AgCo2Sn (Pmm2)

This crystal was modelled from AgCu2Sn (Pmm2; itself made from Cu3Sn by substitution) by replacing Cu by Co.

Method
Structure relaxed by PBEsol in the program VASP. Relaxed separately: the machine-learned potential MACE-MPA-0.

Computing times, on virtual CPUs of a shared server
Method | k-points | One run
PBEsol (VASP) | 9×7×8 | 4.3 min on 12 CPUs
MACE-MPA-0 | n/a | under 1 s on 1 CPU
One run is the wall time to compute the 8-atom cell from scratch, at fixed geometry with those k-points, plus any analysis of its bands, orbitals and charges, which differs between methods.

A machine-learned potential finds that this structure, once disturbed, distorts and gains at least 16 meV per atom. The density of states is a broadened average over interpolated bands, and can be 20% or more from the value at the Fermi level itself. In a related crystal, the density of states at E_F still moved on a denser k-mesh. The spins were started parallel, and another order may lie lower.

Properties
Property | PBEsol | MACE-MPA-0
Formation energy (eV/atom) | 0.224 | 0.242
Spin moment per atom (μB) | 0.55 | n/a
Volume per atom (Å³) | 14.25 | 15.05
Bulk modulus (GPa) | n/a | 98
Density of states at E_F (states/eV per atom) | 1.32 | n/a

It has no band gap in PBEsol, and the states at the Fermi level are mainly Co d.

Stability
At 0 K, MACE-MPA-0 finds it unstable, with imaginary vibration in a supercell of 64 atoms (down to 32i cm⁻¹). In PBEsol it is unstable against its elements.

Structure
The crystal is orthorhombic (Pmm2). Its primitive cell in extended XYZ format, in Å:
8
Lattice="0 0 -4.3512 0 5.338 0 4.9083 0 0" pbc="T T T"
Co 1.66 0 -2.176
Co 4.086 3.965 -2.176
Co 4.086 1.373 -2.176
Co 3.343 2.669 0
Ag 0.731 4.007 0
Ag 0.731 1.331 0
Sn 1.781 2.669 -2.176
Sn 3.216 0 0